Relaxed structures: Ni3Cu3Sn2

Biaxial strain was applied to Ni3Cu3Sn2 in the (100) plane. Positive strain is tensile. Indices refer to the conventional cell of the ordered crystal (Pmm2). The atoms and the rest of the lattice relaxed, so that the only stress is the imposed one.

Ni3Cu3Sn2 (Pmm2), relaxed in r2SCAN (VASP):
{"group": "Pmm2", "cell": {"a": 4.265, "b": 5.376, "c": 4.609}, "sites": [["Cu", "1c", 0.5, 0, 0.2995], ["Cu", "2h", 0.5, 0.2552, 0.8405], ["Ni", "1b", 0, 0.5, 0.6818], ["Ni", "2g", 0, 0.2515, 0.1667], ["Sn", "1a", 0, 0, 0.6684], ["Sn", "1d", 0.5, 0.5, 0.336]]}

Ni3Cu3Sn2 (Pmm2), relaxed in PBEsol (VASP):
{"group": "Pmm2", "cell": {"a": 4.241, "b": 5.347, "c": 4.599}, "sites": [["Cu", "1c", 0.5, 0, 0.3002], ["Cu", "2h", 0.5, 0.2549, 0.8411], ["Ni", "1b", 0, 0.5, 0.6824], ["Ni", "2g", 0, 0.2513, 0.1656], ["Sn", "1a", 0, 0, 0.6668], ["Sn", "1d", 0.5, 0.5, 0.3371]]}

Ni3Cu3Sn2 (Pmm2), +1% biaxial strain in the (100) plane, relaxed in r2SCAN (VASP):
{"group": "Pmm2", "cell": {"a": 4.227, "b": 5.43, "c": 4.655}, "sites": [["Cu", "1c", 0.5, 0, 0.2966], ["Cu", "2h", 0.5, 0.2569, 0.8419], ["Ni", "1b", 0, 0.5, 0.6827], ["Ni", "2g", 0, 0.2508, 0.1661], ["Sn", "1a", 0, 0, 0.6676], ["Sn", "1d", 0.5, 0.5, 0.337]]}

Ni3Cu3Sn2 (Pmm2), +1% biaxial strain in the (100) plane, relaxed in PBEsol (VASP):
{"group": "Pmm2", "cell": {"a": 4.202, "b": 5.401, "c": 4.645}, "sites": [["Cu", "1c", 0.5, 0, 0.2964], ["Cu", "2h", 0.5, 0.257, 0.8426], ["Ni", "1b", 0, 0.5, 0.6835], ["Ni", "2g", 0, 0.2506, 0.1652], ["Sn", "1a", 0, 0, 0.666], ["Sn", "1d", 0.5, 0.5, 0.3383]]}

Ni3Cu3Sn2 (Pmm2), +2% biaxial strain in the (100) plane, relaxed in r2SCAN (VASP):
{"group": "Pmm2", "cell": {"a": 4.189, "b": 5.484, "c": 4.701}, "sites": [["Cu", "1c", 0.5, 0, 0.2916], ["Cu", "2h", 0.5, 0.2594, 0.8438], ["Ni", "1b", 0, 0.5, 0.6838], ["Ni", "2g", 0, 0.2501, 0.1657], ["Sn", "1a", 0, 0, 0.6669], ["Sn", "1d", 0.5, 0.5, 0.3385]]}

Ni3Cu3Sn2 (Pmm2), +2% biaxial strain in the (100) plane, relaxed in PBEsol (VASP):
{"group": "Pmm2", "cell": {"a": 4.165, "b": 5.454, "c": 4.691}, "sites": [["Cu", "1c", 0.5, 0, 0.2921], ["Cu", "2h", 0.5, 0.2592, 0.8442], ["Ni", "1b", 0, 0.5, 0.6848], ["Ni", "2g", 0, 0.2499, 0.1649], ["Sn", "1a", 0, 0, 0.6653], ["Sn", "1d", 0.5, 0.5, 0.3397]]}

Ni3Cu3Sn2 (Pmm2), +3% biaxial strain in the (100) plane, relaxed in r2SCAN (VASP):
{"group": "Pmm2", "cell": {"a": 4.154, "b": 5.538, "c": 4.747}, "sites": [["Cu", "1c", 0.5, 0, 0.2867], ["Cu", "2h", 0.5, 0.2621, 0.8454], ["Ni", "1b", 0, 0.5, 0.685], ["Ni", "2g", 0, 0.2496, 0.1656], ["Sn", "1a", 0, 0, 0.6664], ["Sn", "1d", 0.5, 0.5, 0.34]]}

Ni3Cu3Sn2 (Pmm2), +3% biaxial strain in the (100) plane, relaxed in PBEsol (VASP):
{"group": "Pmm2", "cell": {"a": 4.129, "b": 5.508, "c": 4.737}, "sites": [["Cu", "1c", 0.5, 0, 0.2874], ["Cu", "2h", 0.5, 0.2616, 0.8461], ["Ni", "1b", 0, 0.5, 0.686], ["Ni", "2g", 0, 0.2494, 0.1644], ["Sn", "1a", 0, 0, 0.6643], ["Sn", "1d", 0.5, 0.5, 0.3413]]}

Ni3Cu3Sn2 (Pmm2), +3% biaxial strain in the (100) plane, other dimensions held, relaxed in r2SCAN (VASP):
{"group": "Pmm2", "cell": {"a": 4.265, "b": 5.538, "c": 4.747}, "sites": [["Cu", "1c", 0.5, 0, 0.2897], ["Cu", "2h", 0.5, 0.2601, 0.8444], ["Ni", "1b", 0, 0.5, 0.6827], ["Ni", "2g", 0, 0.2507, 0.1661], ["Sn", "1a", 0, 0, 0.6681], ["Sn", "1d", 0.5, 0.5, 0.3385]]}

Ni3Cu3Sn2 (Pmm2), +3% biaxial strain in the (100) plane, other dimensions held, relaxed in PBEsol (VASP):
{"group": "Pmm2", "cell": {"a": 4.241, "b": 5.508, "c": 4.737}, "sites": [["Cu", "1c", 0.5, 0, 0.2898], ["Cu", "2h", 0.5, 0.26, 0.845], ["Ni", "1b", 0, 0.5, 0.684], ["Ni", "2g", 0, 0.2505, 0.1651], ["Sn", "1a", 0, 0, 0.6662], ["Sn", "1d", 0.5, 0.5, 0.3399]]}
